Computed properties of BaFe2ZrO6 (P4/mmm)

The starting structure is that of LaAlO3 (Pm-3m), with La replaced by equal parts of Ba and Zr and Al replaced by Fe in one ordered arrangement.

How was it computed?
VASP relaxed the cell in PBEsol, with PBE PAW potentials (O, Fe, Zr_sv, Ba_sv_GW), a 520 eV cutoff, Gaussian smearing of 0.1 eV. A copy was also relaxed with the machine-learned potential PET-OMat-S.

Computing times, on virtual CPUs of a shared server
Method | k-points | One run
PBEsol (VASP) | 9×9×5 | 98 s on 6 CPUs
revTPSS (VASP) | 9×9×5 | 10 min on 4 CPUs
PET-OMat-S | n/a | under 1 s on 1 CPU
One run is the wall time to compute the 10-atom cell from scratch, at fixed geometry with those k-points, plus any analysis of its bands, orbitals and charges, which differs between methods.

A machine-learned potential finds that this structure, once disturbed, distorts and gains at least 252 meV per atom. The density of states is a broadened average over interpolated bands, and can be 20% or more from the value at the Fermi level itself. PBEsol often misses the gap of magnetic compounds like this one. Bulk BaFe2ZrO6 was computed with parallel spins. At its relaxed geometry under PBEsol, one antiparallel start ends about 270 meV per magnetic atom higher, and no other order was tried.

Where are the atoms?
The crystal is tetragonal (P4/mmm). Its primitive cell in fractional coordinates:
a, b, c = 3.769, 3.769, 7.5 Å; α, β, γ = 90°, 90°, 90°
O 0.5 0 0.7062
O 0 0.5 0.7062
O 0 0 0
O 0.5 0 0.2938
O 0 0.5 0.2938
O 0 0 0.5
Fe 0 0 0.746
Fe 0 0 0.254
Zr 0.5 0.5 0.5
Ba 0.5 0.5 0

What is known of its stability?
At 0 K, PET-OMat-S finds it unstable, with imaginary vibration at the zone centre (down to 271i cm⁻¹).

What does the calculation predict?
Property | PBEsol | PET-OMat-S
Formation energy (eV/atom) | −2.086 | n/a
Spin moment per atom (μB) | 0.50 | n/a
Volume per atom (Å³) | 10.66 | 12.08
Bulk modulus (GPa) | n/a | 147
Density of states at E_F (states/eV per atom) | 0.52 | n/a

It has no band gap in PBEsol, and the states at the Fermi level are mainly Fe d.